Trigonal SbFeO3 from first principles

This crystal was modelled from BiFeO3 (R3m) by replacing Bi by Sb.

We optimised the atoms and lattice with plane-wave PBEsol in VASP, keeping the symmetry. For comparison we relaxed it with the machine-learned potential MACE-MPA-0.

Computing times, on virtual CPUs of a shared server
Method | k-points | One run
PBEsol (VASP) | 10×10×10 | 2.6 min on 1 CPU
revTPSS (VASP) | 10×10×10 | 4.7 min on 2 CPUs
MACE-MPA-0 | n/a | under 1 s on 1 CPU
One run is the wall time to compute the 5-atom cell from scratch, at fixed geometry with those k-points, plus any analysis of its bands, orbitals and charges, which differs between methods.

A machine-learned potential finds that this structure, once disturbed, distorts and gains at least 12 meV per atom. PBEsol often misses the gap of magnetic compounds like this one. Bulk SbFeO3 was computed with parallel spins. At its relaxed geometry under PBEsol, the lower of two antiparallel starts ends about 140 meV per magnetic atom lower, so the moment, gap and stability given are not the ground state's.

The crystal is trigonal (R3m). Its primitive cell in extended XYZ format, in Å:
5
Lattice="2.7353 1.5792 2.3202 -2.7353 1.5792 2.3202 0 -3.1584 2.3202" pbc="T T T"
O 0 1.501 5.209
O 1.3 -0.75 5.209
O -1.3 -0.75 5.209
Fe 0 0 6.556
Sb 0 0 3.76

Fe has 6 O at 1.92 to 2.02 Å; Sb has 3 O at 2.09 Å.

At 0 K, MACE-MPA-0 finds it unstable against strain.

Formation energy (eV/atom): PBEsol gives −1.221
Spin moment per atom (μB): PBEsol gives 0.67
Volume per atom (Å³): PBEsol gives 12.03, MACE-MPA-0 gives 14.02

It has no band gap in PBEsol.